Relaxed structures: MgZnO2

Biaxial strain was applied to MgZnO2 in the (10-10) plane. Positive strain is tensile. The atoms and the rest of the lattice relaxed, so that the only stress is the imposed one.

MgZnO2 (P-6m2), relaxed in LDA (Quantum ESPRESSO):
{"group": "P-6m2", "cell": {"a": 3.432, "c": 4.226}, "sites": [["Mg", "1f", "2/3", "1/3", 0.5], ["O", "1d", "1/3", "2/3", 0.5], ["O", "1e", "2/3", "1/3", 0], ["Zn", "1c", "1/3", "2/3", 0]]}

MgZnO2 (P-6m2), relaxed in WC (SIESTA):
{"group": "P-6m2", "cell": {"a": 3.481, "c": 4.281}, "sites": [["Mg", "1f", "2/3", "1/3", 0.5], ["O", "1d", "1/3", "2/3", 0.5], ["O", "1e", "2/3", "1/3", 0], ["Zn", "1c", "1/3", "2/3", 0]]}

MgZnO2 (P-6m2), -0.5% biaxial strain in the (10-10) plane, relaxed in PBEsol (VASP):
{"group": "Amm2", "cell": {"a": 4.26, "b": 3.458, "c": 6.056}, "sites": [["Mg", "2b", 0.5, 0, 0.666], ["O", "2a", 0, 0, 0.6656], ["O", "2b", 0.5, 0, 0.3343], ["Zn", "2a", 0, 0, 0.3341]]}

MgZnO2 (P-6m2), -0.5% biaxial strain in the (10-10) plane, relaxed in LDA (Quantum ESPRESSO):
{"group": "Amm2", "cell": {"a": 4.205, "b": 3.415, "c": 5.982}, "sites": [["Mg", "2b", 0.5, 0, 0.6659], ["O", "2a", 0, 0, 0.6656], ["O", "2b", 0.5, 0, 0.3343], ["Zn", "2a", 0, 0, 0.3341]]}

MgZnO2 (P-6m2), -0.5% biaxial strain in the (10-10) plane, relaxed in r2SCAN (VASP):
{"group": "Amm2", "cell": {"a": 4.255, "b": 3.454, "c": 6.049}, "sites": [["Mg", "2b", 0.5, 0, 0.666], ["O", "2a", 0, 0, 0.6656], ["O", "2b", 0.5, 0, 0.3343], ["Zn", "2a", 0, 0, 0.3341]]}

MgZnO2 (P-6m2), -0.5% biaxial strain in the (10-10) plane, relaxed in WC (SIESTA):
{"group": "Amm2", "cell": {"a": 4.26, "b": 3.464, "c": 6.067}, "sites": [["Mg", "2b", 0.5, 0, 0.666], ["O", "2a", 0, 0, 0.6655], ["O", "2b", 0.5, 0, 0.3344], ["Zn", "2a", 0, 0, 0.334]]}

MgZnO2 (P-6m2), -1% biaxial strain in the (10-10) plane, relaxed in PBEsol (VASP):
{"group": "Amm2", "cell": {"a": 4.238, "b": 3.44, "c": 6.093}, "sites": [["Mg", "2b", 0.5, 0, 0.6652], ["O", "2a", 0, 0, 0.6645], ["O", "2b", 0.5, 0, 0.3353], ["Zn", "2a", 0, 0, 0.3349]]}

MgZnO2 (P-6m2), -1.5% biaxial strain in the (10-10) plane, relaxed in LDA (Quantum ESPRESSO):
{"group": "Amm2", "cell": {"a": 4.163, "b": 3.381, "c": 6.055}, "sites": [["Mg", "2b", 0.5, 0, 0.6645], ["O", "2a", 0, 0, 0.6635], ["O", "2b", 0.5, 0, 0.3363], ["Zn", "2a", 0, 0, 0.3357]]}

MgZnO2 (P-6m2), -1.5% biaxial strain in the (10-10) plane, relaxed in r2SCAN (VASP):
{"group": "Amm2", "cell": {"a": 4.212, "b": 3.42, "c": 6.122}, "sites": [["Mg", "2b", 0.5, 0, 0.6647], ["O", "2a", 0, 0, 0.6635], ["O", "2b", 0.5, 0, 0.3362], ["Zn", "2a", 0, 0, 0.3356]]}

MgZnO2 (P-6m2), -1.5% biaxial strain in the (10-10) plane, relaxed in WC (SIESTA):
{"group": "Amm2", "cell": {"a": 4.217, "b": 3.429, "c": 6.138}, "sites": [["Mg", "2b", 0.5, 0, 0.6645], ["O", "2a", 0, 0, 0.6636], ["O", "2b", 0.5, 0, 0.3362], ["Zn", "2a", 0, 0, 0.3357]]}

MgZnO2 (P-6m2), -1.5% biaxial strain in the (10-10) plane, other dimensions held, relaxed in PBEsol (VASP):
{"group": "Amm2", "cell": {"a": 4.217, "b": 3.423, "c": 6.019}, "sites": [["Mg", "2b", 0.5, 0, 0.6657], ["O", "2a", 0, 0, 0.6651], ["O", "2b", 0.5, 0, 0.3347], ["Zn", "2a", 0, 0, 0.3344]]}

MgZnO2 (P-6m2), -1.5% biaxial strain in the (10-10) plane, other dimensions held, relaxed in LDA (Quantum ESPRESSO):
{"group": "Amm2", "cell": {"a": 4.163, "b": 3.381, "c": 5.945}, "sites": [["Mg", "2b", 0.5, 0, 0.6657], ["O", "2a", 0, 0, 0.6652], ["O", "2b", 0.5, 0, 0.3347], ["Zn", "2a", 0, 0, 0.3345]]}

MgZnO2 (P-6m2), -1.5% biaxial strain in the (10-10) plane, other dimensions held, relaxed in r2SCAN (VASP):
{"group": "Amm2", "cell": {"a": 4.212, "b": 3.42, "c": 6.013}, "sites": [["Mg", "2b", 0.5, 0, 0.6656], ["O", "2a", 0, 0, 0.6652], ["O", "2b", 0.5, 0, 0.3346], ["Zn", "2a", 0, 0, 0.3346]]}

MgZnO2 (P-6m2), -1.5% biaxial strain in the (10-10) plane, other dimensions held, relaxed in WC (SIESTA):
{"group": "Amm2", "cell": {"a": 4.217, "b": 3.429, "c": 6.03}, "sites": [["Mg", "2b", 0.5, 0, 0.6657], ["O", "2a", 0, 0, 0.6652], ["O", "2b", 0.5, 0, 0.3347], ["Zn", "2a", 0, 0, 0.3344]]}
